Crystal record: La2Y2Sc2O9 (P3m1)

This crystal was derived from La2Y2Lu2O9 (P3m1; itself made from La2O3 by substitution) by replacing Lu by Sc.

How was it computed?
We optimised the atoms and lattice with plane-wave r2SCAN in our DFT code, keeping the symmetry. We then ran the hybrid HSEsol (our DFT code) on the result. For comparison we relaxed it with PBE (our DFT code).

Computing times, on virtual CPUs of a shared Intel Xeon (Granite Rapids) server
Method | k-points | One run
r2SCAN (our DFT code) | 8×8×2 | 2.1 min on 1 CPU
r2SCAN (VASP) | 8×8×2 | not given
PBE (our DFT code) | 8×8×2 | 80 s on 1 CPU
HSEsol (our DFT code) | 4×4×1 | 1.9 min on 1 CPU
One run is the wall time to compute the 15-atom cell from scratch, at fixed geometry with those k-points, plus any analysis of its bands, orbitals and charges, which differs between methods.

A machine-learned potential finds that this structure, once disturbed, distorts and gains at least 6 meV per atom. The HSEsol k-mesh misses a band edge, which was reached by a step of 0.27 eV along the r2SCAN bands.

Where are the atoms?
The crystal is trigonal (P3m1). Its primitive cell in extended XYZ format, in Å:
15
Lattice="0 1.8403 -3.1875 0 1.8403 3.1875 17.464 0 0" pbc="T T T"
O 2.24 0 0
O 3.939 1.84 1.063
O 17.378 1.84 -1.063
O 7.696 0 0
O 9.431 1.84 1.063
O 5.706 1.84 -1.063
O 13.904 0 0
O 15.56 1.84 1.063
O 11.882 1.84 -1.063
Y 6.997 1.84 1.063
Y 13.228 1.84 1.063
La 1.371 1.84 1.063
La 10.138 0 0
Sc 4.304 0 0
Sc 15.937 0 0

What does the calculation predict?
Property | r2SCAN | HSEsol | PBE
Band gap (eV) | 3.25 | 4.41 | 2.79
Formation energy (eV/atom) | −3.655 | n/a | −3.351
Volume per atom (Å³) | 13.66 | n/a | 13.89
Harmonic-mean electron mass (m_e) | 1.588 | n/a | 1.623

In r2SCAN the gap is indirect; the valence edge is mainly O p; the conduction edge is mainly Sc d. mBJ in the program VASP has no result, as it failed a test of convergence.

What is known of its stability?
At 0 K, PBE finds it unstable against strain.